Relaxed structures: IrBiS

Films of IrBiS with (100) faces were cut to different thicknesses. Each has the bulk's composition, and bare surfaces. Indices refer to the conventional cell of the ordered crystal (Pca21). The in-plane lattice was held at the bulk's, and all atoms relaxed.

The (100) surface of IrBiS (Pca21), 6.1 Å film, relaxed in r2SCAN:
12
Lattice="6.1785 0 0 0 6.2017 0 0 0 17.6166" pbc="T T F"
Bi 5.43 0.031 6.415
S 2.403 1.473 6.713
Ir 1.703 5.573 7.369
Ir 4.409 2.273 7.558
Bi 0.741 3.157 7.854
S 3.85 4.668 7.94
S 3.85 1.568 9.677
Bi 0.741 0.056 9.763
Ir 4.409 5.374 10.058
Ir 1.703 2.473 10.248
S 2.403 4.573 10.904
Bi 5.43 3.132 11.201

The (100) surface of IrBiS (Pca21), 6.1 Å film, relaxed in PBEsol:
12
Lattice="6.1375 0 0 0 6.145 0 0 0 17.6166" pbc="T T F"
Bi 5.395 0.052 6.45
S 2.404 1.45 6.715
Ir 1.709 5.524 7.366
Ir 4.365 2.273 7.601
Bi 0.737 3.127 7.854
S 3.803 4.595 7.922
S 3.803 1.522 9.695
Bi 0.737 0.054 9.763
Ir 4.365 5.345 10.015
Ir 1.709 2.451 10.25
S 2.404 4.522 10.902
Bi 5.395 3.124 11.166

The (100) surface of IrBiS (Pca21), 9.2 Å film, relaxed in r2SCAN:
18
Lattice="6.1785 0 0 0 6.2017 0 0 0 20.6913" pbc="T T F"
Bi 5.505 0.007 6.381
S 2.499 1.447 6.688
Ir 1.779 5.545 7.332
Ir 4.487 2.251 7.574
Bi 0.862 3.115 7.9
S 3.912 4.677 7.932
Bi 0.744 0.077 9.6
S 3.856 1.585 9.646
Ir 4.421 5.509 10.261
Ir 1.757 2.409 10.43
S 2.322 4.686 11.045
Bi 5.434 3.178 11.091
Bi 5.317 0.015 12.791
S 2.266 1.576 12.759
Ir 1.691 5.352 13.118
Ir 4.399 2.444 13.36
S 3.679 4.548 14.004
Bi 0.674 3.108 14.311

The (100) surface of IrBiS (Pca21), 9.2 Å film, relaxed in PBEsol:
18
Lattice="6.1375 0 0 0 6.145 0 0 0 20.6913" pbc="T T F"
Bi 5.505 0.022 6.415
S 2.551 1.423 6.687
Ir 1.837 5.501 7.333
Ir 4.486 2.258 7.625
Bi 0.898 3.089 7.903
S 3.921 4.619 7.962
Bi 0.738 0.073 9.593
S 3.822 1.548 9.663
Ir 4.361 5.458 10.238
Ir 1.777 2.386 10.453
S 2.316 4.62 11.028
Bi 5.4 3.145 11.098
S 2.216 1.546 12.729
Bi 5.239 0.017 12.788
Ir 1.652 5.331 13.067
Ir 4.301 2.429 13.358
S 3.587 4.496 14.004
Bi 0.632 3.094 14.277

The (100) surface of IrBiS (Pca21), 12.3 Å film, relaxed in r2SCAN:
24
Lattice="6.1785 0 0 0 6.2017 0 0 0 23.766" pbc="T T F"
Bi 5.453 6.201 6.351
S 2.437 1.463 6.679
Ir 1.726 5.548 7.307
Ir 4.444 2.25 7.524
Bi 0.807 3.118 7.908
S 3.875 4.679 7.934
Bi 0.749 0.046 9.602
S 3.822 1.575 9.592
Ir 4.428 5.476 10.205
Ir 1.701 2.395 10.427
Bi 5.323 3.115 11.094
S 2.306 4.69 11.061
Bi 5.323 0.014 12.672
S 2.306 1.589 12.705
Ir 1.701 5.496 13.339
Ir 4.428 2.375 13.561
Bi 0.749 3.146 14.164
S 3.822 4.675 14.174
S 3.875 1.578 15.832
Bi 0.807 0.017 15.858
Ir 4.444 5.351 16.242
Ir 1.726 2.448 16.459
S 2.437 4.564 17.087
Bi 5.453 3.1 17.415

The (100) surface of IrBiS (Pca21), 12.3 Å film, relaxed in PBEsol:
24
Lattice="6.1375 0 0 0 6.145 0 0 0 23.766" pbc="T T F"
Bi 5.438 0.015 6.39
S 2.454 1.439 6.714
Ir 1.75 5.499 7.331
Ir 4.423 2.248 7.579
Bi 0.817 3.09 7.938
S 3.858 4.616 7.961
Bi 0.72 0.049 9.609
S 3.767 1.546 9.618
Ir 4.355 5.433 10.196
Ir 1.699 2.376 10.47
Bi 5.269 3.088 11.106
S 2.276 4.639 11.07
Bi 5.269 0.015 12.66
S 2.276 1.567 12.696
Ir 1.699 5.449 13.296
Ir 4.355 2.361 13.57
S 3.767 4.619 14.148
Bi 0.72 3.121 14.157
Bi 0.817 0.017 15.828
S 3.858 1.544 15.805
Ir 4.423 5.32 16.187
Ir 1.75 2.426 16.435
S 2.454 4.512 17.052
Bi 5.438 3.087 17.376
